Relaxed structures: Fe6TlSn

In Fe6TlSn, the spins of the Fe atoms were started parallel, alternating in sign from one plane of Fe to the next, or absent. Indices refer to the conventional cell of the ordered crystal (P4/mmm). On the cubic axes of the simpler crystal in which Tl and Sn aren't told apart, (100) is of the type {110}. The atoms, the lattice and the sizes of the moments relaxed in each state.

Fe6TlSn (P4/mmm), spins ferromagnetic, relaxed in PBEsol (VASP):
{"group": "P4/mmm", "cell": {"a": 4.155, "c": 6.142}, "sites": [["Fe", "1a", 0, 0, 0], ["Fe", "1d", 0.5, 0.5, 0.5], ["Fe", "4i", 0, 0.5, 0.2443], ["Sn", "1c", 0.5, 0.5, 0], ["Tl", "1b", 0, 0, 0.5]]}

Fe6TlSn (started in P4/mmm), spins alternating (100) planes, relaxed in PBEsol (VASP):
{"group": "Pmmm", "cell": {"a": 3.9, "b": 4.13, "c": 6.54}, "sites": [["Fe", "1a", 0, 0, 0], ["Fe", "1h", 0.5, 0.5, 0.5], ["Fe", "2r", 0, 0.5, 0.2533], ["Fe", "2s", 0.5, 0, 0.2323], ["Sn", "1f", 0.5, 0.5, 0], ["Tl", "1c", 0, 0, 0.5]]}

Fe6TlSn (started in P4/mmm), spins alternating (100) planes, relaxed in r2SCAN (VASP) (doubtful):
{"group": "Pmmm", "cell": {"a": 4.063, "b": 4.414, "c": 6.511}, "sites": [["Fe", "1a", 0, 0, 0], ["Fe", "1h", 0.5, 0.5, 0.5], ["Fe", "2r", 0, 0.5, 0.2607], ["Fe", "2s", 0.5, 0, 0.229], ["Sn", "1f", 0.5, 0.5, 0], ["Tl", "1c", 0, 0, 0.5]]}

Fe6TlSn (P4/mmm), no spin, relaxed in PBEsol (VASP):
{"group": "P4/mmm", "cell": {"a": 3.661, "c": 7.394}, "sites": [["Fe", "1a", 0, 0, 0], ["Fe", "1d", 0.5, 0.5, 0.5], ["Fe", "4i", 0, 0.5, 0.2465], ["Sn", "1c", 0.5, 0.5, 0], ["Tl", "1b", 0, 0, 0.5]]}

Fe6TlSn (P4/mmm), no spin, relaxed in r2SCAN (VASP):
{"group": "P4/mmm", "cell": {"a": 3.664, "c": 7.484}, "sites": [["Fe", "1a", 0, 0, 0], ["Fe", "1d", 0.5, 0.5, 0.5], ["Fe", "4i", 0, 0.5, 0.2469], ["Sn", "1c", 0.5, 0.5, 0], ["Tl", "1b", 0, 0, 0.5]]}
